Relaxed structures: TiCu3

In TiCu3, one Cu atom in 18 was replaced by Li, Mn or Zn. All runs used one cell of 24 atoms, in which the atoms and the lattice relaxed.

TiCu3 (P63/mmc), relaxed in PBEsol:
{"group": "P6_3/mmc", "cell": {"a": 5.286, "c": 4.165}, "sites": [["Cu", "6h", 0.162, 0.324, 0.25], ["Ti", "2d", "1/3", "2/3", 0.75]]}

TiCu3 (P63/mmc), relaxed in r2SCAN+rVV10:
{"group": "P6_3/mmc", "cell": {"a": 5.293, "c": 4.169}, "sites": [["Cu", "6h", 0.1616, 0.3233, 0.25], ["Ti", "2d", "1/3", "2/3", 0.75]]}

TiCu3 (P63/mmc), relaxed in HSE06:
{"group": "P6_3/mmc", "cell": {"a": 5.358, "c": 4.228}, "sites": [["Cu", "6h", 0.1637, 0.3274, 0.25], ["Ti", "2d", "1/3", "2/3", 0.75]]}

Li substituting for Cu in TiCu3 (P63/mmc), 1 in 18, relaxed in r2SCAN:
24
Lattice="2.7447 4.5008 -4.1743 2.7447 -4.5008 -4.1743 -5.4784 0 -4.1668" pbc="T T T"
Cu -1.244 -0.786 -9.386
Cu 1.301 -0.811 -9.395
Cu 0.04 1.458 -9.391
Cu -1.412 -3.681 -7.308
Li 0.006 -1.369 -7.301
Ti -2.777 -1.339 -7.293
Ti 2.79 -1.339 -7.308
Cu -1.287 0.808 -7.32
Cu 1.3 0.808 -7.281
Cu 4.284 0.762 -7.296
Cu -2.722 3.013 -7.3
Ti 0.006 3.149 -7.301
Ti -2.742 1.305 -5.276
Ti 0.01 -3.196 -5.151
Cu 2.746 -2.974 -5.217
Cu -4.221 -0.796 -5.204
Cu -1.288 -0.811 -5.207
Cu 1.257 -0.786 -5.216
Ti 2.746 1.326 -5.217
Cu -0.027 1.458 -5.211
Cu 1.489 3.705 -5.223
Cu -0.01 -1.487 -3.127
Cu -1.32 0.82 -3.119
Cu 1.207 0.762 -3.139

Li substituting for Cu in TiCu3 (P63/mmc), 1 in 18, relaxed in PBEsol:
24
Lattice="2.7254 4.4793 -4.1579 2.7254 -4.4793 -4.1579 -5.4416 0 -4.1517" pbc="T T T"
Cu 1.294 -0.803 -9.357
Cu 0.036 1.455 -9.353
Cu -1.249 -0.782 -9.347
Cu -1.398 -3.667 -7.279
Li 0.005 -1.362 -7.273
Ti -2.76 -1.344 -7.263
Ti 2.771 -1.344 -7.283
Cu -1.286 0.8 -7.291
Cu 1.297 0.8 -7.255
Cu 4.246 0.755 -7.267
Cu -2.706 2.996 -7.272
Ti 0.005 3.125 -7.273
Ti -2.724 1.31 -5.255
Cu 2.726 -2.96 -5.197
Cu -4.188 -0.787 -5.183
Cu -1.283 -0.803 -5.189
Cu 1.259 -0.782 -5.198
Ti 2.726 1.332 -5.197
Cu -0.026 1.455 -5.192
Cu 1.474 3.692 -5.204
Ti 0.009 -3.169 -5.133
Cu -0.009 -1.483 -3.116
Cu -1.317 0.812 -3.109
Cu 1.206 0.755 -3.127

Li substituting for Cu in TiCu3 (P63/mmc), 1 in 18, relaxed in r2SCAN+rVV10:
24
Lattice="2.7302 4.4873 -4.1609 2.7302 -4.4873 -4.1609 -5.4506 0 -4.1543" pbc="T T T"
Cu -1.235 -0.78 -9.355
Cu 1.298 -0.806 -9.362
Cu 0.039 1.455 -9.362
Cu -1.407 -3.676 -7.285
Li 0.006 -1.369 -7.278
Ti -2.761 -1.342 -7.275
Ti 2.773 -1.342 -7.28
Cu -1.282 0.801 -7.296
Cu 1.294 0.801 -7.259
Cu 4.253 0.76 -7.272
Cu -2.707 3.008 -7.277
Ti 0.006 3.132 -7.278
Ti -2.727 1.31 -5.256
Cu 2.731 -2.97 -5.201
Cu -4.196 -0.791 -5.191
Cu -1.287 -0.806 -5.194
Cu 1.247 -0.78 -5.2
Ti 2.731 1.329 -5.201
Cu -0.028 1.455 -5.193
Cu 1.478 3.696 -5.204
Ti 0.008 -3.177 -5.138
Cu -0.012 -1.479 -3.117
Cu -1.312 0.811 -3.109
Cu 1.209 0.76 -3.129

Li substituting for Cu in TiCu3 (P63/mmc), 1 in 18, relaxed in HSE06 (doubtful: this method may have relaxed the cell to another structure than the given one):
24
Lattice="2.9739 4.2657 -4.1661 2.9739 -4.2657 -4.1661 -5.946 0 -4.1653" pbc="T T T"
Cu -1.509 -0.98 -9.35
Cu 1.547 -0.999 -9.352
Cu 0.03 1.07 -9.381
Cu -1.4 -3.254 -7.299
Ti -3.004 -1.206 -7.303
Ti 3.007 -1.206 -7.277
Li 0.001 -0.958 -7.29
Cu -1.546 0.981 -7.318
Cu 1.549 0.981 -7.262
Cu 4.429 0.957 -7.27
Ti 0.001 3.064 -7.29
Cu -2.953 3.205 -7.274
Ti -2.965 1.16 -5.252
Cu 2.974 -3.182 -5.208
Ti -0.007 -3.106 -5.162
Cu -4.432 -0.982 -5.205
Cu -1.545 -0.999 -5.228
Cu 1.512 -0.98 -5.23
Cu -0.028 1.07 -5.2
Ti 2.974 1.171 -5.208
Cu 1.46 3.284 -5.209
Cu -0.019 -1.06 -3.14
Cu -1.572 1.012 -3.116
Cu 1.52 0.957 -3.145

Mn substituting for Cu in TiCu3 (P63/mmc), 1 in 18, relaxed in r2SCAN:
24
Lattice="2.5947 4.6695 -4.2049 2.5947 -4.6695 -4.2049 -5.1786 0 -4.198" pbc="T T T"
Cu -1.267 -0.663 -9.495
Cu 1.278 -0.676 -9.468
Cu -0.008 1.523 -9.472
Cu -1.339 -4.027 -7.361
Ti -2.36 -1.637 -7.39
Mn 0.006 -1.455 -7.355
Cu 3.893 0.73 -7.396
Cu 1.313 0.789 -7.389
Ti 0.006 3.023 -7.355
Ti 2.372 -1.637 -7.319
Cu -1.301 0.789 -7.32
Cu -2.626 3.117 -7.335
Ti 0.01 -2.973 -5.411
Cu 2.596 -3.307 -5.256
Cu -3.855 -0.788 -5.275
Ti 2.596 1.613 -5.256
Cu -1.265 -0.676 -5.241
Cu 1.279 -0.663 -5.215
Cu 0.021 1.523 -5.237
Cu 1.273 3.881 -5.23
Ti -2.592 1.696 -5.093
Cu 0.044 -1.552 -3.17
Cu -1.243 0.642 -3.143
Cu 1.298 0.73 -3.115

Mn substituting for Cu in TiCu3 (P63/mmc), 1 in 18, relaxed in PBEsol:
24
Lattice="2.5784 4.6393 -4.1916 2.5784 -4.6393 -4.1916 -5.147 0 -4.1852" pbc="T T T"
Cu -1.268 -0.672 -9.468
Cu 1.265 -0.675 -9.443
Cu -0.009 1.513 -9.441
Ti -2.341 -1.622 -7.358
Cu 3.867 0.73 -7.371
Cu 1.301 0.783 -7.363
Cu -1.325 -3.993 -7.341
Ti 2.352 -1.622 -7.305
Mn 0.006 -1.453 -7.332
Cu -1.29 0.783 -7.3
Ti 0.006 3.009 -7.332
Cu -2.61 3.094 -7.317
Ti 0.006 -2.96 -5.381
Cu -3.832 -0.782 -5.256
Cu 2.579 -3.263 -5.239
Cu -1.253 -0.675 -5.221
Cu 1.279 -0.672 -5.195
Cu 0.021 1.513 -5.222
Ti 2.579 1.597 -5.239
Cu 1.265 3.857 -5.215
Ti -2.573 1.679 -5.09
Cu 0.043 -1.546 -3.154
Cu -1.242 0.646 -3.131
Cu 1.291 0.73 -3.107

Mn substituting for Cu in TiCu3 (P63/mmc), 1 in 18, relaxed in r2SCAN+rVV10:
24
Lattice="2.5849 4.6465 -4.1914 2.5849 -4.6465 -4.1914 -5.162 0 -4.1862" pbc="T T T"
Cu -1.265 -0.665 -9.466
Cu 1.271 -0.675 -9.44
Cu -0.01 1.515 -9.442
Ti -2.36 -1.625 -7.365
Cu 3.879 0.728 -7.372
Cu 1.305 0.783 -7.365
Cu -1.336 -4.003 -7.34
Ti 2.369 -1.625 -7.299
Mn 0.005 -1.453 -7.332
Cu -1.296 0.783 -7.299
Ti 0.005 3.012 -7.332
Cu -2.618 3.103 -7.315
Ti 0.007 -2.965 -5.386
Cu -3.846 -0.782 -5.258
Cu 2.586 -3.279 -5.239
Cu -1.261 -0.675 -5.224
Cu 1.274 -0.665 -5.198
Cu 0.02 1.515 -5.221
Ti 2.586 1.601 -5.239
Cu 1.271 3.864 -5.215
Ti -2.583 1.681 -5.086
Cu 0.042 -1.544 -3.158
Cu -1.239 0.643 -3.133
Cu 1.292 0.728 -3.106

Mn substituting for Cu in TiCu3 (P63/mmc), 1 in 18, relaxed in HSE06 (doubtful: this method may have relaxed the cell to another structure than the given one):
24
Lattice="2.6444 4.7629 -4.2135 2.6444 -4.7629 -4.2135 -5.2632 0 -4.1976" pbc="T T T"
Cu -1.297 -0.653 -9.533
Cu 1.365 -0.691 -9.481
Cu -0.026 1.567 -9.475
Cu 3.794 0.719 -7.492
Cu -1.713 -4.305 -7.384
Ti -2.3 -1.698 -7.401
Mn 0.015 -1.217 -7.364
Cu 1.336 0.905 -7.443
Ti 0.015 3.188 -7.364
Ti 2.33 -1.698 -7.327
Cu -1.306 0.905 -7.286
Cu -2.732 3.02 -7.223
Ti 0.001 -2.963 -5.858
Cu 2.646 -3.262 -5.266
Cu -3.972 -0.841 -5.294
Cu 0.056 1.567 -5.253
Ti 2.646 1.641 -5.266
Cu -1.335 -0.691 -5.247
Cu 1.327 -0.653 -5.196
Cu 1.358 3.922 -5.221
Ti -2.616 1.8 -4.658
Cu 0.117 -1.742 -3.292
Cu -0.901 0.458 -3.131
Cu 1.499 0.719 -3.039

Zn substituting for Cu in TiCu3 (P63/mmc), 1 in 18, relaxed in r2SCAN:
24
Lattice="2.713 4.5525 -4.1783 2.713 -4.5525 -4.1783 -5.4172 0 -4.1726" pbc="T T T"
Cu -1.291 -0.783 -9.391
Cu 1.271 -0.774 -9.402
Cu 0.01 1.499 -9.391
Cu -1.43 -3.779 -7.303
Ti -2.738 -1.411 -7.291
Zn 0.005 -1.441 -7.309
Ti 2.748 -1.411 -7.326
Cu -1.294 0.803 -7.313
Cu 1.304 0.803 -7.304
Cu 4.174 0.759 -7.3
Cu -2.705 3.046 -7.302
Ti 0.005 3.148 -7.309
Ti 0.013 -3.173 -5.195
Cu 2.714 -3.049 -5.222
Cu -4.157 -0.774 -5.21
Cu -1.261 -0.774 -5.215
Cu 1.302 -0.783 -5.226
Ti -2.716 1.38 -5.244
Ti 2.714 1.413 -5.222
Cu 0.001 1.499 -5.227
Cu 1.455 3.779 -5.23
Cu 0.002 -1.506 -3.137
Cu -1.272 0.774 -3.136
Cu 1.253 0.759 -3.144

Zn substituting for Cu in TiCu3 (P63/mmc), 1 in 18, relaxed in PBEsol:
24
Lattice="2.6873 4.5408 -4.1626 2.6873 -4.5408 -4.1626 -5.3686 0 -4.1588" pbc="T T T"
Cu -1.288 -0.77 -9.358
Cu 1.276 -0.767 -9.366
Cu 0.009 1.493 -9.357
Cu -1.407 -3.778 -7.277
Ti -2.716 -1.432 -7.27
Zn 0.003 -1.437 -7.282
Ti 2.723 -1.432 -7.295
Cu 4.123 0.75 -7.274
Cu -1.298 0.793 -7.287
Cu 1.304 0.793 -7.278
Cu -2.68 3.041 -7.276
Ti 0.003 3.116 -7.282
Ti 0.012 -3.14 -5.177
Cu 2.688 -3.043 -5.203
Cu -4.108 -0.765 -5.193
Cu -1.269 -0.767 -5.198
Cu 1.295 -0.77 -5.207
Ti -2.693 1.401 -5.225
Ti 2.688 1.433 -5.203
Cu -0.002 1.493 -5.207
Cu 1.427 3.776 -5.209
Cu -0.001 -1.5 -3.126
Cu 1.253 0.75 -3.132
Cu -1.273 0.763 -3.125

Zn substituting for Cu in TiCu3 (P63/mmc), 1 in 18, relaxed in r2SCAN+rVV10:
24
Lattice="2.6956 4.5414 -4.1669 2.6956 -4.5414 -4.1669 -5.3846 0 -4.1627" pbc="T T T"
Cu -1.288 -0.775 -9.367
Cu 1.273 -0.768 -9.376
Cu 0.009 1.489 -9.367
Cu -1.413 -3.774 -7.284
Ti -2.723 -1.426 -7.276
Zn 0.004 -1.432 -7.29
Ti 2.731 -1.426 -7.303
Cu -1.294 0.795 -7.295
Cu 1.302 0.795 -7.284
Cu 4.142 0.751 -7.28
Cu -2.687 3.046 -7.284
Ti 0.004 3.122 -7.29
Ti 0.013 -3.147 -5.181
Cu 2.696 -3.049 -5.208
Cu -4.125 -0.767 -5.198
Cu -1.265 -0.768 -5.203
Cu 1.295 -0.775 -5.212
Ti -2.701 1.395 -5.232
Ti 2.696 1.426 -5.208
Cu -0.002 1.489 -5.212
Cu 1.437 3.774 -5.214
Cu -0.001 -1.496 -3.128
Cu -1.275 0.767 -3.128
Cu 1.25 0.751 -3.136

Zn substituting for Cu in TiCu3 (P63/mmc), 1 in 18, relaxed in HSE06:
24
Lattice="2.7834 4.5469 -4.205 2.7834 -4.5469 -4.205 -5.5493 0 -4.1939" pbc="T T T"
Cu 1.27 -0.802 -9.462
Cu -1.319 -0.834 -9.446
Cu 0.014 1.518 -9.443
Zn 0.01 -1.455 -7.352
Ti 2.816 -1.32 -7.384
Cu -1.301 0.843 -7.357
Ti 0.01 3.236 -7.352
Cu -1.485 -3.733 -7.345
Ti -2.795 -1.32 -7.32
Cu 1.321 0.843 -7.348
Cu 4.291 0.801 -7.345
Cu -2.779 3.022 -7.344
Cu 2.785 -3.038 -5.255
Cu 1.339 -0.834 -5.259
Ti -2.782 1.291 -5.272
Ti 2.785 1.321 -5.255
Cu 0.006 1.518 -5.261
Cu 1.512 3.73 -5.268
Ti 0.019 -3.256 -5.227
Cu -4.275 -0.817 -5.232
Cu -1.249 -0.802 -5.243
Cu 0.016 -1.525 -3.155
Cu -1.278 0.814 -3.155
Cu 1.278 0.801 -3.166
